Crystal record: HfTiGaC (P-3m1)

The starting structure is a calculated one, made by putting other elements into a structure from the Materials Project or the Crystallography Open Database and relaxing it with the learned potential PET-OMat.

How was it computed?
Structure relaxed by r2SCAN in our DFT code. Relaxed separately: PBEsol (our DFT code) and the machine-learned potential PET-OMat-S.

Computing times, on virtual CPUs of a shared AMD EPYC server
Method | k-points | One run
r2SCAN (our DFT code) | 15×15×3 | 74 s on 1 CPU
r2SCAN (VASP) | 15×15×3 | not given
PBEsol (our DFT code) | 15×15×3 | 45 s on 1 CPU
r2SCAN+D3(BJ)+SOC (our DFT code) | 15×15×3 | 93 s on 2 CPUs
HSE06 (our DFT code) | 14×14×3 | 61 s on 12 CPUs
PET-OMat-S | n/a | under 1 s on 1 CPU
One run is the wall time to compute the 8-atom cell from scratch, at fixed geometry with those k-points, plus any analysis of its bands, orbitals and charges, which differs between methods.

The formation energy's elemental references include diamond-cubic C. The density of states is a broadened average over interpolated bands, and can be 20% or more from the value at the Fermi level itself.

Where are the atoms?
The crystal is trigonal (P-3m1). Its primitive cell in JSON:
{"lattice_angstrom": [[3.1832, 0.0, 0.0], [-1.5916, 2.7567, 0.0], [0.0, 0.0, 13.641]], "species": ["C", "C", "Ti", "Ti", "Ga", "Ga", "Hf", "Hf"], "fractional": [[0.0, 0.0, 0.0], [0.0, 0.0, 0.5], [0.3333, 0.6667, 0.4183], [0.6667, 0.3333, 0.5817], [0.3333, 0.6667, 0.7394], [0.6667, 0.3333, 0.2606], [0.3333, 0.6667, 0.0931], [0.6667, 0.3333, 0.9069]]}

What does the calculation predict?
Property | r2SCAN | PBEsol | PET-OMat-S
Formation energy (eV/atom) | −0.849 | −0.795 | −0.759
Volume per atom (Å³) | 14.96 | 14.68 | 15.20
Bulk modulus (GPa) | n/a | 148 | 130
Density of states at E_F (states/eV per atom) | 0.30 | 0.32 | n/a
Shear modulus (GPa) | n/a | 110 | 90
Debye temperature from elasticity (K) | n/a | 478 | 436
Highest phonon at Γ (cm⁻¹) | n/a | 644 | 625

It has no band gap in r2SCAN, and the states at the Fermi level are mainly Ti d and Hf d. It has none in HSE06 either.

What is known of its stability?
At 0 K, PBEsol finds no imaginary vibration at the zone centre.